Computed properties of Ti2PdNi3Al2 (P-4m2)

The starting structure is a calculated one from the Open Quantum Materials Database.

The geometry is from r2SCAN (our DFT code, 500 eV cutoff) under symmetry constraints. Values from the hybrid HSE06 (our DFT code), PBEsol (our DFT code) and the machine-learned potential MACE-MPA-0 follow a separate relaxation.

Computing times, on virtual CPUs of a shared AMD EPYC server
Method | k-points | One run
r2SCAN (our DFT code) | 9×9×6 | 77 s on 1 CPU
PBEsol (our DFT code) | 9×9×6 | 49 s on 1 CPU
r2SCAN-L (VASP) | 9×9×6 | not given
r2SCAN+rVV10 (our DFT code) | 9×9×6 | 54 s on 1 CPU
HSE06 (our DFT code) | 7×7×5 | 2.1 min on 4 CPUs
MACE-MPA-0 | n/a | under 1 s on 1 CPU
One run is the wall time to compute the 8-atom cell from scratch, at fixed geometry with those k-points, plus any analysis of its bands, orbitals and charges, which differs between methods.

The properties listed below are for a state with no moment on Ni. HSE06 tends to make a metal's bands too wide and its moments too large, so a GGA is often nearer to measurement. The density of states is a broadened average over interpolated bands, and can be 20% or more from the value at the Fermi level itself.

The crystal is tetragonal (P-4m2). Its primitive cell in extended XYZ format, in Å:
8
Lattice="4.1979 0 0 0 4.1979 0 0 0 5.9704" pbc="T T T"
Al 0 2.099 4.511
Al 2.099 0 1.459
Ti 0 2.099 1.411
Ti 2.099 0 4.559
Ni 0 0 0
Ni 2.099 2.099 0
Ni 2.099 2.099 2.985
Pd 0 0 2.985

Property | Method and value
Formation energy (eV/atom) | r2SCAN gives −0.653, HSE06 gives −0.681, PBEsol gives −0.654, MACE-MPA-0 gives −0.638
Volume per atom (Å³) | r2SCAN gives 13.15, HSE06 gives 13.13, PBEsol gives 13.00, MACE-MPA-0 gives 13.37
Bulk modulus (GPa) | PBEsol gives 179, MACE-MPA-0 gives 151
Density of states at E_F (states/eV per atom) | r2SCAN gives 0.80, HSE06 gives 0.59, PBEsol gives 0.84
Highest phonon at Γ (cm⁻¹) | HSE06 gives 338, PBEsol gives 342, MACE-MPA-0 gives 295

It has no band gap in r2SCAN, and the states at the Fermi level are mainly Ti d and Ni d. It has none in HSE06 either. The force field EAM has no result, as it relaxes the crystal to another structure.

At 0 K, HSE06 finds it unstable, with imaginary vibration at the zone centre (down to 47i cm⁻¹).